Relaxed structures: HfSiO4

Films of HfSiO4 with (110) faces were cut to different thicknesses. Each has the bulk's composition, and bare surfaces. The in-plane lattice was held at the bulk's, and all atoms relaxed.

The (110) surface of HfSiO4 (I41/amd), 7.0 Å film, relaxed in PBE:
18
Lattice="5.5789 0 0 -2.3372 5.0657 0 0 0 19.4302" pbc="T T F"
O 4.205 1.093 6.423
O -0.963 3.973 6.423
Si -1.169 2.533 7.219
Hf 2.789 0 7.474
O 3.055 2.216 8.188
O 0.187 2.85 8.188
O 1.327 0.437 8.863
O 1.915 4.629 8.863
Si 0 0 9.715
Hf 1.621 2.533 9.715
O -0.159 1.388 10.567
O 3.401 3.678 10.567
O 2.51 1.364 11.242
O 0.732 3.702 11.242
Hf -1.169 2.533 11.956
Si 2.789 0 12.211
O 4.011 0.79 13.007
O -0.769 4.276 13.007

The (110) surface of HfSiO4 (I41/amd), 9.4 Å film, relaxed in PBE:
24
Lattice="5.5789 0 0 -2.3372 5.0657 0 0 0 21.7797" pbc="T T F"
O 4.206 1.09 6.425
O -0.965 3.976 6.425
Si -1.169 2.533 7.215
Hf 2.789 0 7.477
O 3.05 2.22 8.178
O 0.192 2.845 8.178
O 1.331 0.438 8.875
O 1.911 4.628 8.875
Si 0 0 9.738
Hf 1.621 2.533 9.7
O -0.137 1.376 10.601
O 3.378 3.69 10.601
O 2.653 1.376 11.179
O 0.589 3.69 11.179
Si 2.789 0 12.041
Hf -1.169 2.533 12.079
O 4.121 0.438 12.905
O -0.879 4.628 12.905
O 0.26 2.22 13.601
O 2.981 2.845 13.601
Hf 0 0 14.302
Si 1.621 2.533 14.565
O 1.417 1.09 15.355
O 1.825 3.976 15.355

The (110) surface of HfSiO4 (I41/amd), 11.7 Å film, relaxed in PBE:
30
Lattice="5.5789 0 0 -2.3372 5.0657 0 0 0 24.1292" pbc="T T F"
O 4.208 1.089 6.426
O -0.966 3.976 6.426
Si -1.169 2.533 7.215
Hf 2.789 0 7.477
O 3.049 2.219 8.178
O 0.192 2.846 8.178
O 1.333 0.44 8.875
O 1.909 4.626 8.875
Si 0 0 9.735
Hf 1.621 2.533 9.702
O -0.143 1.378 10.592
O 3.384 3.687 10.592
O 2.652 1.379 11.19
O 0.589 3.687 11.19
Si 2.789 0 12.065
Hf -1.169 2.533 12.065
O 4.099 0.453 12.94
O -0.858 4.613 12.94
O 0.31 2.085 13.537
O 2.932 2.981 13.537
Hf 0 0 14.427
Si 1.621 2.533 14.395
O 1.78 1.139 15.254
O 1.462 3.927 15.254
O 4.696 1.166 15.951
O -1.454 3.9 15.951
Hf 2.789 0 16.652
Si -1.169 2.533 16.914
O 3.184 1.744 17.703
O 0.057 3.321 17.703
